Relaxed structures: CoSi

In CoSi, every Co atom was replaced by Ru or Pt. Each began in the structure of CoSi, and the atoms and the lattice relaxed within its symmetry.

PtSi (P213), unstable to distortion according to a learned potential, relaxed in PBE (VASP):
{"group": "P2_13", "cell": {"a": 4.957}, "sites": [["Pt", "4a", 0.2008, 0.2008, 0.2008], ["Si", "4a", 0.1838, 0.3162, 0.6838]]}
